Relaxed structures: CsInBr3

In CsInBr3, one In atom in 6 (site 1 of 2) was replaced by Cd or Hg. All runs used one cell of 30 atoms, in which the atoms and the lattice relaxed.

CsInBr3 (I4/mmm), relaxed in r2SCAN:
{"group": "I4/mmm", "cell": {"a": 8.149, "c": 11.53}, "sites": [["Br", "4e", 0, 0, 0.2346], ["Br", "8h", 0.2347, 0.2347, 0], ["Cs", "4d", 0, 0.5, 0.25], ["In", "2a", 0, 0, 0], ["In", "2b", 0, 0, 0.5]]}

CsInBr3 (I4/mmm), relaxed in PBEsol:
{"group": "I4/mmm", "cell": {"a": 8.039, "c": 11.377}, "sites": [["Br", "4e", 0, 0, 0.2372], ["Br", "8h", 0.2373, 0.2373, 0], ["Cs", "4d", 0, 0.5, 0.25], ["In", "2a", 0, 0, 0], ["In", "2b", 0, 0, 0.5]]}

CsInBr3 (I4/mmm), relaxed in r2SCAN+D3(BJ)-ATM+SOC:
{"group": "I4/mmm", "cell": {"a": 8.096, "c": 11.456}, "sites": [["Br", "4e", 0, 0, 0.2356], ["Br", "8h", 0.2357, 0.2357, 0], ["Cs", "4d", 0, 0.5, 0.25], ["In", "2a", 0, 0, 0], ["In", "2b", 0, 0, 0.5]]}

CsInBr3 (I4/mmm), relaxed in HSE06:
{"group": "I4/mmm", "cell": {"a": 8.224, "c": 11.637}, "sites": [["Br", "4e", 0, 0, 0.2319], ["Br", "8h", 0.232, 0.232, 0], ["Cs", "4d", 0, 0.5, 0.25], ["In", "2a", 0, 0, 0], ["In", "2b", 0, 0, 0.5]]}

Cd substituting for In (site 1 of 2) in CsInBr3 (I4/mmm), 1 in 6, relaxed in r2SCAN:
{"group": "I4/mmm", "cell": {"a": 8.062, "c": 34.279}, "sites": [["Br", "4e", 0, 0, 0.0788], ["Br", "4e", 0, 0, 0.2556], ["Br", "4e", 0, 0, 0.4158], ["Br", "8h", 0.2494, 0.2494, 0], ["Br", "16m", 0.2361, 0.2361, 0.3355], ["Cd", "2a", 0, 0, 0], ["Cs", "4d", 0, 0.5, 0.25], ["Cs", "8g", 0, 0.5, 0.0804], ["In", "2b", 0, 0, 0.5], ["In", "4e", 0, 0, 0.1649], ["In", "4e", 0, 0, 0.3344]]}

Cd substituting for In (site 1 of 2) in CsInBr3 (I4/mmm), 1 in 6, relaxed in PBEsol:
{"group": "I4/mmm", "cell": {"a": 7.951, "c": 33.835}, "sites": [["Br", "4e", 0, 0, 0.0799], ["Br", "4e", 0, 0, 0.2539], ["Br", "4e", 0, 0, 0.4156], ["Br", "8h", 0.2474, 0.2474, 0], ["Br", "16m", 0.2401, 0.2401, 0.3345], ["Cd", "2a", 0, 0, 0], ["Cs", "4d", 0, 0.5, 0.25], ["Cs", "8g", 0, 0.5, 0.08], ["In", "2b", 0, 0, 0.5], ["In", "4e", 0, 0, 0.1651], ["In", "4e", 0, 0, 0.3338]]}

Cd substituting for In (site 1 of 2) in CsInBr3 (I4/mmm), 1 in 6, relaxed in r2SCAN+D3(BJ)-ATM+SOC:
{"group": "I4/mmm", "cell": {"a": 8.012, "c": 34.072}, "sites": [["Br", "4e", 0, 0, 0.0792], ["Br", "4e", 0, 0, 0.2551], ["Br", "4e", 0, 0, 0.4158], ["Br", "8h", 0.2491, 0.2491, 0], ["Br", "16m", 0.2373, 0.2373, 0.3353], ["Cd", "2a", 0, 0, 0], ["Cs", "4d", 0, 0.5, 0.25], ["Cs", "8g", 0, 0.5, 0.0806], ["In", "2b", 0, 0, 0.5], ["In", "4e", 0, 0, 0.1651], ["In", "4e", 0, 0, 0.3342]]}

Cd substituting for In (site 1 of 2) in CsInBr3 (I4/mmm), 1 in 6, relaxed in HSE06:
{"group": "I4/mmm", "cell": {"a": 8.129, "c": 34.607}, "sites": [["Br", "4e", 0, 0, 0.0775], ["Br", "4e", 0, 0, 0.2569], ["Br", "4e", 0, 0, 0.4158], ["Br", "8h", 0.2486, 0.2486, 0.5], ["Br", "16m", 0.2328, 0.2328, 0.3361], ["Cd", "2a", 0, 0, 0], ["Cs", "4d", 0, 0.5, 0.25], ["Cs", "8g", 0, 0.5, 0.0797], ["In", "2b", 0, 0, 0.5], ["In", "4e", 0, 0, 0.1647], ["In", "4e", 0, 0, 0.3347]]}

Hg substituting for In (site 1 of 2) in CsInBr3 (I4/mmm), 1 in 6, relaxed in r2SCAN:
{"group": "I4/mmm", "cell": {"a": 8.064, "c": 34.475}, "sites": [["Br", "4e", 0, 0, 0.0828], ["Br", "4e", 0, 0, 0.2553], ["Br", "4e", 0, 0, 0.4159], ["Br", "8h", 0.2355, 0.2355, 0.5], ["Br", "16m", 0.236, 0.236, 0.3351], ["Cs", "4d", 0, 0.5, 0.25], ["Cs", "8g", 0, 0.5, 0.0808], ["Hg", "2a", 0, 0, 0], ["In", "2b", 0, 0, 0.5], ["In", "4e", 0, 0, 0.1643], ["In", "4e", 0, 0, 0.3335]]}

Hg substituting for In (site 1 of 2) in CsInBr3 (I4/mmm), 1 in 6, relaxed in PBEsol:
{"group": "I4/mmm", "cell": {"a": 7.946, "c": 33.98}, "sites": [["Br", "4e", 0, 0, 0.0824], ["Br", "4e", 0, 0, 0.2534], ["Br", "4e", 0, 0, 0.4156], ["Br", "8h", 0.2414, 0.2414, 0.5], ["Br", "16m", 0.24, 0.24, 0.3341], ["Cs", "4d", 0, 0.5, 0.25], ["Cs", "8g", 0, 0.5, 0.0805], ["Hg", "2a", 0, 0, 0], ["In", "2b", 0, 0, 0.5], ["In", "4e", 0, 0, 0.1648], ["In", "4e", 0, 0, 0.333]]}

Hg substituting for In (site 1 of 2) in CsInBr3 (I4/mmm), 1 in 6, relaxed in r2SCAN+D3(BJ)-ATM+SOC:
{"group": "I4/mmm", "cell": {"a": 8.008, "c": 34.234}, "sites": [["Br", "4e", 0, 0, 0.0825], ["Br", "4e", 0, 0, 0.2546], ["Br", "4e", 0, 0, 0.4158], ["Br", "8h", 0.2378, 0.2378, 0.5], ["Br", "16m", 0.2374, 0.2374, 0.3348], ["Cs", "4d", 0, 0.5, 0.25], ["Cs", "8g", 0, 0.5, 0.0808], ["Hg", "2a", 0, 0, 0], ["In", "2b", 0, 0, 0.5], ["In", "4e", 0, 0, 0.1645], ["In", "4e", 0, 0, 0.3333]]}

Hg substituting for In (site 1 of 2) in CsInBr3 (I4/mmm), 1 in 6, relaxed in HSE06:
{"group": "I4/mmm", "cell": {"a": 8.153, "c": 34.769}, "sites": [["Br", "4e", 0, 0, 0.0816], ["Br", "4e", 0, 0, 0.2569], ["Br", "4e", 0, 0, 0.4167], ["Br", "8h", 0.2316, 0.2316, 0.5], ["Br", "16m", 0.2317, 0.2317, 0.3362], ["Cs", "4d", 0, 0.5, 0.25], ["Cs", "8g", 0, 0.5, 0.0805], ["Hg", "2a", 0, 0, 0], ["In", "2b", 0, 0, 0.5], ["In", "4e", 0, 0, 0.1637], ["In", "4e", 0, 0, 0.3339]]}
